Computed properties of La3Au2Pb4 (C2/m)

This crystal was built from La3Au2Si4 (C2/m) by replacing Si by Pb.

Method
r2SCAN: meta-GGA DFT (our DFT code), gave the structure
PBEsol: plane-wave DFT (our DFT code), relaxed for itself
HSEsol: hybrid DFT (our DFT code), relaxed for itself

Computing times, on virtual CPUs of a shared AMD EPYC server
Method | k-points | One run
r2SCAN (our DFT code) | 9×9×4 | 2 min on 2 CPUs
PBEsol (our DFT code) | 9×9×4 | 1.9 min on 1 CPU
r2SCAN+SOC (our DFT code) | 9×9×4 | 2.6 min on 6 CPUs
HSE06 (our DFT code) | 9×9×4 | 2.1 min on 16 CPUs
HSEsol (our DFT code) | 9×9×4 | 1.9 min on 16 CPUs
One run is the wall time to compute the 9-atom cell from scratch, at fixed geometry with those k-points, plus any analysis of its bands, orbitals and charges, which differs between methods.

HSEsol tends to make a metal's bands too wide and its moments too large, so a GGA is often nearer to measurement. HSEsol is HSE06's screened hybrid on PBEsol in place of PBE. The density of states is a broadened average over interpolated bands, and can be 20% or more from the value at the Fermi level itself.

Properties
Property | r2SCAN | PBEsol | HSEsol
Formation energy (eV/atom) | −0.711 | −0.576 | n/a
Volume per atom (Å³) | 29.82 | 28.31 | 28.41
Bulk modulus (GPa) | 55 | 52 | n/a
Density of states at E_F (states/eV per atom) | 0.44 | 0.50 | 0.39
Shear modulus (GPa) | 25 | n/a | n/a
Debye temperature from elasticity (K) | 167 | n/a | n/a
Highest phonon at Γ (cm⁻¹) | n/a | 135 | n/a

It has no band gap in r2SCAN, and the states at the Fermi level are mainly La d and Pb p. It has none in HSE06 or HSEsol either. PBEsol in the program GPAW has no result, as it didn't converge within the allowed steps. WC in the program GPAW has no result, as it didn't converge within the allowed steps.

Stability
At 0 K, PBEsol finds no imaginary vibration at the zone centre.

Structure
The crystal is monoclinic (C2/m). Its primitive cell in POSCAR format:
La3Au2Pb4
1.0
6.2022 -2.4009 -0.2299
6.2022 2.4009 -0.2299
-1.9051 0 9.0813
Pb La Au
4 3 2
Direct
0.0867 0.0867 0.4065
0.9133 0.9133 0.5935
0.2663 0.2663 0.9078
0.7337 0.7337 0.0922
0 0 0
0.3444 0.3444 0.3357
0.6556 0.6556 0.6643
0.4378 0.4378 0.7561
0.5622 0.5622 0.2439